Relaxed structures: InGa2Al3N6

In InGa2Al3N6, every In atom was replaced by Sc or Y. Each began in the structure of InGa2Al3N6, and the atoms and the lattice relaxed within its symmetry.

ScGa2Al3N6 (P3m1), relaxed in PBE:
{"group": "P3m1", "cell": {"a": 3.215, "c": 15.625}, "sites": [["Al", "1b", "1/3", "2/3", 0.0005], ["Al", "1b", "1/3", "2/3", 0.3273], ["Al", "1b", "1/3", "2/3", 0.6739], ["Ga", "1a", 0, 0, 0.1645], ["Ga", "1a", 0, 0, 0.8376], ["N", "1a", 0, 0, 0.2918], ["N", "1a", 0, 0, 0.6365], ["N", "1a", 0, 0, 0.9649], ["N", "1b", "1/3", "2/3", 0.123], ["N", "1b", "1/3", "2/3", 0.4485], ["N", "1b", "1/3", "2/3", 0.7963], ["Sc", "1a", 0, 0, 0.4988]]}

ScGa2Al3N6 (P3m1), relaxed in r2SCAN:
{"group": "P3m1", "cell": {"a": 3.188, "c": 15.502}, "sites": [["Al", "1b", "1/3", "2/3", 0.0005], ["Al", "1b", "1/3", "2/3", 0.3266], ["Al", "1b", "1/3", "2/3", 0.6746], ["Ga", "1a", 0, 0, 0.1642], ["Ga", "1a", 0, 0, 0.8379], ["N", "1a", 0, 0, 0.2911], ["N", "1a", 0, 0, 0.6373], ["N", "1a", 0, 0, 0.9648], ["N", "1b", "1/3", "2/3", 0.123], ["N", "1b", "1/3", "2/3", 0.4478], ["N", "1b", "1/3", "2/3", 0.797], ["Sc", "1a", 0, 0, 0.4988]]}

YGa2Al3N6 (P3m1), relaxed in PBE:
{"group": "P3m1", "cell": {"a": 3.25, "c": 15.976}, "sites": [["Al", "1b", "1/3", "2/3", 0.0009], ["Al", "1b", "1/3", "2/3", 0.3189], ["Al", "1b", "1/3", "2/3", 0.6832], ["Ga", "1a", 0, 0, 0.1605], ["Ga", "1a", 0, 0, 0.8423], ["N", "1a", 0, 0, 0.2849], ["N", "1a", 0, 0, 0.6464], ["N", "1a", 0, 0, 0.9667], ["N", "1b", "1/3", "2/3", 0.1207], ["N", "1b", "1/3", "2/3", 0.437], ["N", "1b", "1/3", "2/3", 0.8028], ["Y", "1a", 0, 0, 0.4995]]}

YGa2Al3N6 (P3m1), relaxed in r2SCAN:
{"group": "P3m1", "cell": {"a": 3.221, "c": 15.86}, "sites": [["Al", "1b", "1/3", "2/3", 0.001], ["Al", "1b", "1/3", "2/3", 0.318], ["Al", "1b", "1/3", "2/3", 0.6841], ["Ga", "1a", 0, 0, 0.1601], ["Ga", "1a", 0, 0, 0.8428], ["N", "1a", 0, 0, 0.284], ["N", "1a", 0, 0, 0.6473], ["N", "1a", 0, 0, 0.9667], ["N", "1b", "1/3", "2/3", 0.1206], ["N", "1b", "1/3", "2/3", 0.4361], ["N", "1b", "1/3", "2/3", 0.8036], ["Y", "1a", 0, 0, 0.4995]]}
